Relaxed structures: SnSi4C5

In SnSi4C5, every Sn atom was replaced by Ti, Ge, Nb or Pb. Each began in the structure of SnSi4C5, and the atoms and the lattice relaxed within its symmetry.

GeSi4C5 (I-4m2), held on the lattice of SnSi4C5, relaxed in PBEsol:
{"group": "I-4m2", "cell": {"a": 3.169, "c": 22.545}, "sites": [["C", "2a", 0, 0, 0], ["C", "4e", 0, 0, 0.1962], ["C", "4e", 0, 0, 0.4015], ["Ge", "2d", 0, 0.5, 0.75], ["Si", "4f", 0, 0.5, 0.1477], ["Si", "4f", 0, 0.5, 0.5492]]}
